Relaxed structures: ZrSn3Se8

In ZrSn3Se8, one Sn atom in 9 (site 1 of 2) was replaced by Al or In. All runs used one cell of 36 atoms, in which the atoms and the lattice relaxed.

ZrSn3Se8 (P2/m), relaxed in r2SCAN+D3(BJ) (our DFT code):
{"group": "P2/m", "cell": {"a": 9.004, "b": 3.81, "c": 9.205, "beta": 93.69}, "sites": [["Se", "2m", 0.0421, 0, 0.7095], ["Se", "2m", 0.4632, 0, 0.7923], ["Se", "2n", 0.2111, 0.5, 0.0442], ["Se", "2n", 0.29, 0.5, 0.4581], ["Sn", "1a", 0, 0, 0], ["Sn", "2n", 0.2529, 0.5, 0.7529], ["Zr", "1g", 0.5, 0, 0.5]]}

ZrSn3Se8 (P2/m), relaxed in rVV10 (our DFT code):
{"group": "P2/m", "cell": {"a": 8.972, "b": 3.899, "c": 9.286, "beta": 96.89}, "sites": [["Se", "2m", 0.0352, 0, 0.7036], ["Se", "2m", 0.4734, 0, 0.7942], ["Se", "2n", 0.2192, 0.5, 0.0511], ["Se", "2n", 0.2869, 0.5, 0.452], ["Sn", "1a", 0, 0, 0], ["Sn", "2n", 0.2538, 0.5, 0.754], ["Zr", "1g", 0.5, 0, 0.5]]}

ZrSn3Se8 (P2/m), relaxed in LDA (CP2K):
{"group": "P2/m", "cell": {"a": 8.705, "b": 3.778, "c": 9.021, "beta": 96.33}, "sites": [["Se", "2m", 0.0363, 0, 0.7048], ["Se", "2m", 0.4743, 0, 0.7955], ["Se", "2n", 0.2189, 0.5, 0.0505], ["Se", "2n", 0.2842, 0.5, 0.4517], ["Sn", "1a", 0, 0, 0], ["Sn", "2n", 0.255, 0.5, 0.7537], ["Zr", "1g", 0.5, 0, 0.5]]}

Al substituting for Sn (site 1 of 2) in ZrSn3Se8 (P2/m), 1 in 9, relaxed in r2SCAN+D3(BJ) (our DFT code):
{"group": "P2/m", "cell": {"a": 8.878, "b": 11.385, "c": 9.166, "beta": 94.92}, "sites": [["Al", "1a", 0, 0, 0], ["Se", "2m", 0.0357, 0, 0.7198], ["Se", "2m", 0.4677, 0, 0.7938], ["Se", "2n", 0.2136, 0.5, 0.0462], ["Se", "2n", 0.2876, 0.5, 0.4557], ["Se", "4o", 0.0394, 0.3334, 0.708], ["Se", "4o", 0.2062, 0.1595, 0.0478], ["Se", "4o", 0.2866, 0.1661, 0.4591], ["Se", "4o", 0.4659, 0.332, 0.7934], ["Sn", "2i", 0, 0.3304, 0], ["Sn", "2n", 0.2534, 0.5, 0.7553], ["Sn", "4o", 0.2494, 0.1644, 0.7609], ["Zr", "1g", 0.5, 0, 0.5], ["Zr", "2l", 0.5, 0.3324, 0.5]]}

Al substituting for Sn (site 1 of 2) in ZrSn3Se8 (P2/m), 1 in 9, relaxed in rVV10 (our DFT code):
{"group": "P2/m", "cell": {"a": 8.861, "b": 11.659, "c": 9.288, "beta": 97.42}, "sites": [["Al", "1a", 0, 0, 0], ["Se", "2m", 0.0301, 0, 0.7179], ["Se", "2m", 0.4771, 0, 0.7955], ["Se", "2n", 0.2215, 0.5, 0.0517], ["Se", "2n", 0.2856, 0.5, 0.4498], ["Se", "4o", 0.0345, 0.3333, 0.7035], ["Se", "4o", 0.2116, 0.1583, 0.0542], ["Se", "4o", 0.2843, 0.166, 0.4551], ["Se", "4o", 0.4755, 0.332, 0.7949], ["Sn", "2i", 0, 0.3308, 0], ["Sn", "2n", 0.2558, 0.5, 0.7559], ["Sn", "4o", 0.2514, 0.1644, 0.7642], ["Zr", "1g", 0.5, 0, 0.5], ["Zr", "2l", 0.5, 0.3317, 0.5]]}

Al substituting for Sn (site 1 of 2) in ZrSn3Se8 (P2/m), 1 in 9, relaxed in LDA (CP2K):
{"group": "P2/m", "cell": {"a": 8.573, "b": 11.312, "c": 9.004, "beta": 97.2}, "sites": [["Al", "1a", 0, 0, 0], ["Se", "2m", 0.0311, 0, 0.7173], ["Se", "2m", 0.4795, 0, 0.7976], ["Se", "2n", 0.2221, 0.5, 0.052], ["Se", "2n", 0.2822, 0.5, 0.4478], ["Se", "4o", 0.0354, 0.3334, 0.704], ["Se", "4o", 0.2134, 0.1594, 0.0544], ["Se", "4o", 0.2808, 0.1661, 0.4546], ["Se", "4o", 0.4779, 0.3319, 0.7969], ["Sn", "2i", 0, 0.331, 0], ["Sn", "2n", 0.2578, 0.5, 0.7557], ["Sn", "4o", 0.2532, 0.1645, 0.7632], ["Zr", "1g", 0.5, 0, 0.5], ["Zr", "2l", 0.5, 0.3323, 0.5]]}

In substituting for Sn (site 1 of 2) in ZrSn3Se8 (P2/m), 1 in 9, relaxed in r2SCAN+D3(BJ) (our DFT code):
{"group": "P2/m", "cell": {"a": 8.924, "b": 11.442, "c": 9.191, "beta": 95.13}, "sites": [["In", "1a", 0, 0, 0], ["Se", "2m", 0.0425, 0, 0.7051], ["Se", "2m", 0.4669, 0, 0.7926], ["Se", "2n", 0.2122, 0.5, 0.0449], ["Se", "2n", 0.2878, 0.5, 0.457], ["Se", "4o", 0.0384, 0.3328, 0.7073], ["Se", "4o", 0.2162, 0.1695, 0.0457], ["Se", "4o", 0.2888, 0.1667, 0.4563], ["Se", "4o", 0.4643, 0.3346, 0.7919], ["Sn", "2i", 0, 0.3316, 0], ["Sn", "2n", 0.2496, 0.5, 0.753], ["Sn", "4o", 0.2513, 0.1659, 0.7572], ["Zr", "1g", 0.5, 0, 0.5], ["Zr", "2l", 0.5, 0.3324, 0.5]]}

In substituting for Sn (site 1 of 2) in ZrSn3Se8 (P2/m), 1 in 9, relaxed in rVV10 (our DFT code):
{"group": "P2/m", "cell": {"a": 8.898, "b": 11.727, "c": 9.313, "beta": 97.92}, "sites": [["In", "1a", 0, 0, 0], ["Se", "2m", 0.0374, 0, 0.7012], ["Se", "2m", 0.4769, 0, 0.7944], ["Se", "2n", 0.2199, 0.5, 0.0503], ["Se", "2n", 0.2856, 0.5, 0.4514], ["Se", "4o", 0.0324, 0.3321, 0.7021], ["Se", "4o", 0.2231, 0.1688, 0.0527], ["Se", "4o", 0.2864, 0.1665, 0.4508], ["Se", "4o", 0.4734, 0.3351, 0.7933], ["Sn", "2i", 0, 0.332, 0], ["Sn", "2n", 0.2503, 0.5, 0.7529], ["Sn", "4o", 0.2535, 0.166, 0.7612], ["Zr", "1g", 0.5, 0, 0.5], ["Zr", "2l", 0.5, 0.3315, 0.5]]}

In substituting for Sn (site 1 of 2) in ZrSn3Se8 (P2/m), 1 in 9, relaxed in LDA (CP2K):
{"group": "P2/m", "cell": {"a": 8.611, "b": 11.374, "c": 9.019, "beta": 97.67}, "sites": [["In", "1a", 0, 0, 0], ["Se", "2m", 0.0382, 0, 0.7012], ["Se", "2m", 0.4792, 0, 0.7965], ["Se", "2n", 0.2201, 0.5, 0.0514], ["Se", "2n", 0.2822, 0.5, 0.4511], ["Se", "4o", 0.0337, 0.3324, 0.7028], ["Se", "4o", 0.2241, 0.169, 0.0529], ["Se", "4o", 0.283, 0.1666, 0.4497], ["Se", "4o", 0.4763, 0.335, 0.7959], ["Sn", "2i", 0, 0.3318, 0], ["Sn", "2n", 0.2528, 0.5, 0.754], ["Sn", "4o", 0.2553, 0.1661, 0.76], ["Zr", "1g", 0.5, 0, 0.5], ["Zr", "2l", 0.5, 0.332, 0.5]]}
